Crystal record: GePb8C (R3m)

GePb8C was built from GeSi8C (R3m; itself made from Si by substitution) by replacing Si by Pb.

How was it computed?
The DFT code relaxed the cell in r2SCAN, with the DFT code's soft PAW datasets, plane waves to 500 eV, Gaussian smearing of 0.1 eV. A copy was also relaxed with the hybrid HSE06 and PBEsol.

Computing times, on virtual CPUs of a shared AMD EPYC server
Method | k-points | One run
r2SCAN | 8×8×8 | 2.2 min on 2 CPUs
PBEsol | 8×8×8 | 2.5 min on 1 CPU
r2SCAN+rVV10 | 8×8×8 | 68 s on 2 CPUs
HSE06 | 8×8×8 | 2.1 min on 16 CPUs
HSE12 | 8×8×8 | 2.1 min on 16 CPUs
One run is the wall time to compute the 10-atom cell from scratch, at fixed geometry with those k-points, plus any analysis of its bands, orbitals and charges, which differs between methods.

A machine-learned potential finds that this structure, once disturbed, distorts and gains at least 156 meV per atom. The formation energy's elemental references include diamond-cubic C. HSE06 tends to make a metal's bands too wide and its moments too large, so a GGA is often nearer to measurement. The density of states is a broadened average over interpolated bands, and can be 20% or more from the value at the Fermi level itself.

Where are the atoms?
The crystal is trigonal (R3m). Its primitive cell in POSCAR format:
GePb8C
1.0
-4.5426 0 0
-2.2713 0 -3.934
2.2713 -19.5953 1.3113
C Pb Ge
1 8 1
Direct
0.6518 0.6518 0.9554
0.0479 0.0479 0.1438
0.6901 0.6901 0.0702
0.0993 0.0993 0.2978
0.8504 0.8504 0.5513
0.4943 0.4943 0.483
0.2574 0.2574 0.7721
0.9011 0.9011 0.7033
0.3098 0.3098 0.9294
0.448 0.448 0.3439

What does the calculation predict?
Property | Method and value
Formation energy (eV/atom) | r2SCAN gives 0.571, HSE06 gives 0.666, PBEsol gives 0.682
Volume per atom (Å³) | r2SCAN gives 35.02, HSE06 gives 34.84, PBEsol gives 34.23
Density of states at E_F (states/eV per atom) | r2SCAN gives 0.32, HSE06 gives 0.27, PBEsol gives 0.39
Highest phonon at Γ (cm⁻¹) | r2SCAN gives 442, PBEsol gives 430

It has no band gap in r2SCAN, and the states at the Fermi level are mainly Pb p. It has none in HSE06 or HSE12 either. The machine-learned potential MACE-MPA-0 has no result, as its cell changes shape by over a third as it relaxes.

What is known of its stability?
At 0 K, r2SCAN finds no imaginary vibration at the zone centre. In r2SCAN it is unstable against its elements.